Relaxed structures: TaNbC2

In TaNbC2, one Nb atom in 8 was replaced by Cr or Hf. All runs used one cell of 32 atoms, in which the atoms and the lattice relaxed.

Cr substituting for Nb in TaNbC2 (P4/mmm), 1 in 8, spin-polarized, relaxed in PBEsol (VASP):
{"group": "I4/mmm", "cell": {"a": 8.857, "c": 8.86}, "sites": [["C", "4d", 0, 0.5, 0.25], ["C", "4e", 0, 0, 0.2442], ["C", "8f", 0.25, 0.25, 0.25], ["C", "8i", 0, 0.2442, 0], ["C", "8j", 0, 0.25, 0.5], ["Cr", "2a", 0, 0, 0], ["Nb", "2b", 0, 0, 0.5], ["Nb", "4c", 0, 0.5, 0], ["Nb", "8h", 0.2497, 0.2497, 0], ["Ta", "16n", 0, 0.2495, 0.2494]]}

Hf substituting for Nb in TaNbC2 (P4/mmm), 1 in 8, relaxed in PBEsol (VASP):
{"group": "I4/mmm", "cell": {"a": 8.908, "c": 8.91}, "sites": [["C", "4d", 0, 0.5, 0.25], ["C", "4e", 0, 0, 0.2513], ["C", "8f", 0.25, 0.25, 0.25], ["C", "8i", 0, 0.2515, 0], ["C", "8j", 0, 0.2499, 0.5], ["Hf", "2a", 0, 0, 0], ["Nb", "2b", 0, 0, 0.5], ["Nb", "4c", 0, 0.5, 0], ["Nb", "8h", 0.249, 0.249, 0.5], ["Ta", "16n", 0, 0.2508, 0.2509]]}

Hf substituting for Nb in TaNbC2 (P4/mmm), 1 in 8, relaxed in r2SCAN (VASP):
{"group": "I4/mmm", "cell": {"a": 8.964, "c": 8.966}, "sites": [["C", "4d", 0, 0.5, 0.25], ["C", "4e", 0, 0, 0.2509], ["C", "8f", 0.25, 0.25, 0.25], ["C", "8i", 0, 0.2512, 0], ["C", "8j", 0, 0.2499, 0.5], ["Hf", "2a", 0, 0, 0], ["Nb", "2b", 0, 0, 0.5], ["Nb", "4c", 0, 0.5, 0], ["Nb", "8h", 0.2484, 0.2484, 0.5], ["Ta", "16n", 0, 0.2511, 0.2511]]}
